Relaxed structures: InAl3P2As2

In InAl3P2As2, every P atom was replaced by N or Sb. Each began in the structure of InAl3P2As2, and the atoms and the lattice relaxed within its symmetry.

InAl3P2As2 (R3m), relaxed in r2SCAN (VASP):
{"group": "R3m", "cell": {"a": 4.017, "c": 39.356}, "sites": [["Al", "3a", 0, 0, 0.0013], ["Al", "3a", 0, 0, 0.4966], ["Al", "3a", 0, 0, 0.7511], ["As", "3a", 0, 0, 0.1838], ["As", "3a", 0, 0, 0.6887], ["In", "3a", 0, 0, 0.2508], ["P", "3a", 0, 0, 0.4363], ["P", "3a", 0, 0, 0.9415]]}

InAl3P2As2 (R3m), relaxed in PBEsol (VASP):
{"group": "R3m", "cell": {"a": 4.015, "c": 39.303}, "sites": [["Al", "3a", 0, 0, 0.0012], ["Al", "3a", 0, 0, 0.4966], ["Al", "3a", 0, 0, 0.7512], ["As", "3a", 0, 0, 0.184], ["As", "3a", 0, 0, 0.6887], ["In", "3a", 0, 0, 0.2508], ["P", "3a", 0, 0, 0.4362], ["P", "3a", 0, 0, 0.9413]]}

InAl3P2As2 (R3m), relaxed in GAM (VASP):
{"group": "R3m", "cell": {"a": 4.055, "c": 39.751}, "sites": [["Al", "3a", 0, 0, 0.001], ["Al", "3a", 0, 0, 0.4958], ["Al", "3a", 0, 0, 0.7514], ["As", "3a", 0, 0, 0.1837], ["As", "3a", 0, 0, 0.6888], ["In", "3a", 0, 0, 0.2515], ["P", "3a", 0, 0, 0.4361], ["P", "3a", 0, 0, 0.9417]]}

InAl3P2As2 (R3m), relaxed in PBEsol0 (VASP):
{"group": "R3m", "cell": {"a": 3.988, "c": 39.091}, "sites": [["Al", "3a", 0, 0, 0.2489], ["Al", "3a", 0, 0, 0.5033], ["Al", "3a", 0, 0, 0.9988], ["As", "3a", 0, 0, 0.3114], ["As", "3a", 0, 0, 0.8159], ["In", "3a", 0, 0, 0.7493], ["P", "3a", 0, 0, 0.0588], ["P", "3a", 0, 0, 0.5637]]}

InAl3P2As2 (R3m), relaxed in vdW-DF2 (SIESTA):
{"group": "R3m", "cell": {"a": 4.142, "c": 40.611}, "sites": [["Al", "3a", 0, 0, 0.0014], ["Al", "3a", 0, 0, 0.4962], ["Al", "3a", 0, 0, 0.7511], ["As", "3a", 0, 0, 0.1834], ["As", "3a", 0, 0, 0.6888], ["In", "3a", 0, 0, 0.2508], ["P", "3a", 0, 0, 0.4363], ["P", "3a", 0, 0, 0.942]]}

InAl3N2As2 (R3m), relaxed in PBEsol (VASP):
{"group": "R3m", "cell": {"a": 3.643, "c": 36.322}, "sites": [["Al", "3a", 0, 0, 0.0063], ["Al", "3a", 0, 0, 0.243], ["Al", "3a", 0, 0, 0.5112], ["As", "3a", 0, 0, 0.3099], ["As", "3a", 0, 0, 0.8151], ["In", "3a", 0, 0, 0.7434], ["N", "3a", 0, 0, 0.0578], ["N", "3a", 0, 0, 0.5632]]}

InAl3N2As2 (R3m), relaxed in GAM (VASP):
{"group": "R3m", "cell": {"a": 3.716, "c": 36.716}, "sites": [["Al", "3a", 0, 0, 0.4889], ["Al", "3a", 0, 0, 0.7561], ["Al", "3a", 0, 0, 0.9944], ["As", "3a", 0, 0, 0.184], ["As", "3a", 0, 0, 0.6894], ["In", "3a", 0, 0, 0.2566], ["N", "3a", 0, 0, 0.4374], ["N", "3a", 0, 0, 0.9432]]}

InAl3N2As2 (R3m), relaxed in vdW-DF2 (SIESTA):
{"group": "R3m", "cell": {"a": 3.808, "c": 37.301}, "sites": [["Al", "3a", 0, 0, 0.4895], ["Al", "3a", 0, 0, 0.7558], ["Al", "3a", 0, 0, 0.9948], ["As", "3a", 0, 0, 0.1835], ["As", "3a", 0, 0, 0.6891], ["In", "3a", 0, 0, 0.2562], ["N", "3a", 0, 0, 0.4376], ["N", "3a", 0, 0, 0.9434]]}

InAl3Sb2As2 (R3m), relaxed in r2SCAN (VASP):
{"group": "R3m", "cell": {"a": 4.253, "c": 42.023}, "sites": [["Al", "3a", 0, 0, 0.2527], ["Al", "3a", 0, 0, 0.4996], ["Al", "3a", 0, 0, 0.9952], ["As", "3a", 0, 0, 0.3114], ["As", "3a", 0, 0, 0.8161], ["In", "3a", 0, 0, 0.7533], ["Sb", "3a", 0, 0, 0.0584], ["Sb", "3a", 0, 0, 0.5632]]}

InAl3Sb2As2 (R3m), relaxed in PBEsol (VASP):
{"group": "R3m", "cell": {"a": 4.247, "c": 41.914}, "sites": [["Al", "3a", 0, 0, 0.0049], ["Al", "3a", 0, 0, 0.5005], ["Al", "3a", 0, 0, 0.7473], ["As", "3a", 0, 0, 0.1839], ["As", "3a", 0, 0, 0.6884], ["In", "3a", 0, 0, 0.2466], ["Sb", "3a", 0, 0, 0.4369], ["Sb", "3a", 0, 0, 0.9416]]}

InAl3Sb2As2 (R3m), relaxed in GAM (VASP):
{"group": "R3m", "cell": {"a": 4.343, "c": 42.794}, "sites": [["Al", "3a", 0, 0, 0.2525], ["Al", "3a", 0, 0, 0.5001], ["Al", "3a", 0, 0, 0.9952], ["As", "3a", 0, 0, 0.3111], ["As", "3a", 0, 0, 0.8163], ["In", "3a", 0, 0, 0.753], ["Sb", "3a", 0, 0, 0.0582], ["Sb", "3a", 0, 0, 0.5636]]}

InAl3Sb2As2 (R3m), relaxed in PBEsol0 (VASP):
{"group": "R3m", "cell": {"a": 4.212, "c": 41.648}, "sites": [["Al", "3a", 0, 0, 0.2527], ["Al", "3a", 0, 0, 0.4995], ["Al", "3a", 0, 0, 0.9954], ["As", "3a", 0, 0, 0.3116], ["As", "3a", 0, 0, 0.8159], ["In", "3a", 0, 0, 0.7533], ["Sb", "3a", 0, 0, 0.0586], ["Sb", "3a", 0, 0, 0.5631]]}

InAl3Sb2As2 (R3m), relaxed in vdW-DF2 (SIESTA):
{"group": "R3m", "cell": {"a": 4.412, "c": 43.601}, "sites": [["Al", "3a", 0, 0, 0.0051], ["Al", "3a", 0, 0, 0.4998], ["Al", "3a", 0, 0, 0.7476], ["As", "3a", 0, 0, 0.1834], ["As", "3a", 0, 0, 0.6891], ["In", "3a", 0, 0, 0.2467], ["Sb", "3a", 0, 0, 0.4364], ["Sb", "3a", 0, 0, 0.9419]]}
